Relaxed structures: Ga2TaPO8

In Ga2TaPO8 at 6 GPa, every Ga atom was replaced by Al, Sc or In. Each began in the structure of Ga2TaPO8, and the atoms and the lattice relaxed at 6 GPa within its symmetry.

Ga2TaPO8 (Cmmm), at 6 GPa, relaxed in HSE06 (VASP):
{"group": "Cmmm", "cell": {"a": 6.173, "b": 6.332, "c": 5.785}, "sites": [["Ga", "4k", 0, 0, 0.2638], ["O", "4g", 0.1903, 0, 0], ["O", "4h", 0.223, 0, 0.5], ["O", "8n", 0, 0.3175, 0.2812], ["P", "2c", 0, 0.5, 0.5], ["Ta", "2b", 0, 0.5, 0]]}

Al2TaPO8 (Cmmm), at 6 GPa, relaxed in HSE06 (VASP):
{"group": "Cmmm", "cell": {"a": 6.069, "b": 6.157, "c": 5.698}, "sites": [["Al", "4k", 0, 0, 0.2634], ["O", "4g", 0.1854, 0, 0], ["O", "4h", 0.2172, 0, 0.5], ["O", "8n", 0, 0.3107, 0.2812], ["P", "2c", 0, 0.5, 0.5], ["Ta", "2b", 0, 0.5, 0]]}

Al2TaPO8 (Cmmm), at 6 GPa, relaxed in PBEsol (VASP):
{"group": "Cmmm", "cell": {"a": 6.09, "b": 6.159, "c": 5.725}, "sites": [["Al", "4k", 0, 0, 0.2626], ["O", "4g", 0.1852, 0, 0], ["O", "4h", 0.2165, 0, 0.5], ["O", "8n", 0, 0.3097, 0.2803], ["P", "2c", 0, 0.5, 0.5], ["Ta", "2b", 0, 0.5, 0]]}

Al2TaPO8 (Cmmm), at 6 GPa, relaxed in r2SCAN (VASP):
{"group": "Cmmm", "cell": {"a": 6.081, "b": 6.15, "c": 5.717}, "sites": [["Al", "4k", 0, 0, 0.263], ["O", "4g", 0.185, 0, 0], ["O", "4h", 0.2167, 0, 0.5], ["O", "8n", 0, 0.3096, 0.281], ["P", "2c", 0, 0.5, 0.5], ["Ta", "2b", 0, 0.5, 0]]}

Sc2TaPO8 (Cmmm), at 6 GPa, relaxed in HSE06 (VASP):
{"group": "Cmmm", "cell": {"a": 6.382, "b": 6.559, "c": 5.923}, "sites": [["O", "4g", 0.2002, 0, 0], ["O", "4h", 0.2396, 0, 0.5], ["O", "8n", 0, 0.3221, 0.2789], ["P", "2c", 0, 0.5, 0.5], ["Sc", "4k", 0, 0, 0.2625], ["Ta", "2b", 0, 0.5, 0]]}

Sc2TaPO8 (Cmmm), at 6 GPa, relaxed in PBEsol (VASP):
{"group": "Cmmm", "cell": {"a": 6.395, "b": 6.542, "c": 5.926}, "sites": [["O", "4g", 0.1994, 0, 0], ["O", "4h", 0.2382, 0, 0.5], ["O", "8n", 0, 0.3207, 0.2783], ["P", "2c", 0, 0.5, 0.5], ["Sc", "4k", 0, 0, 0.2619], ["Ta", "2b", 0, 0.5, 0]]}

Sc2TaPO8 (Cmmm), at 6 GPa, relaxed in r2SCAN (VASP):
{"group": "Cmmm", "cell": {"a": 6.402, "b": 6.562, "c": 5.941}, "sites": [["O", "4g", 0.2, 0, 0], ["O", "4h", 0.24, 0, 0.5], ["O", "8n", 0, 0.3213, 0.2787], ["P", "2c", 0, 0.5, 0.5], ["Sc", "4k", 0, 0, 0.2625], ["Ta", "2b", 0, 0.5, 0]]}

In2TaPO8 (Cmmm), at 6 GPa, relaxed in HSE06 (VASP):
{"group": "Cmmm", "cell": {"a": 6.46, "b": 6.642, "c": 6.002}, "sites": [["In", "4k", 0, 0, 0.2643], ["O", "4g", 0.205, 0, 0], ["O", "4h", 0.2427, 0, 0.5], ["O", "8n", 0, 0.3265, 0.2792], ["P", "2c", 0, 0.5, 0.5], ["Ta", "2b", 0, 0.5, 0]]}

In2TaPO8 (Cmmm), at 6 GPa, relaxed in PBEsol (VASP):
{"group": "Cmmm", "cell": {"a": 6.481, "b": 6.635, "c": 6.026}, "sites": [["In", "4k", 0, 0, 0.2638], ["O", "4g", 0.2045, 0, 0], ["O", "4h", 0.2419, 0, 0.5], ["O", "8n", 0, 0.3258, 0.2782], ["P", "2c", 0, 0.5, 0.5], ["Ta", "2b", 0, 0.5, 0]]}

In2TaPO8 (Cmmm), at 6 GPa, relaxed in r2SCAN (VASP):
{"group": "Cmmm", "cell": {"a": 6.476, "b": 6.64, "c": 6.03}, "sites": [["In", "4k", 0, 0, 0.2642], ["O", "4g", 0.2046, 0, 0], ["O", "4h", 0.243, 0, 0.5], ["O", "8n", 0, 0.3256, 0.2788], ["P", "2c", 0, 0.5, 0.5], ["Ta", "2b", 0, 0.5, 0]]}
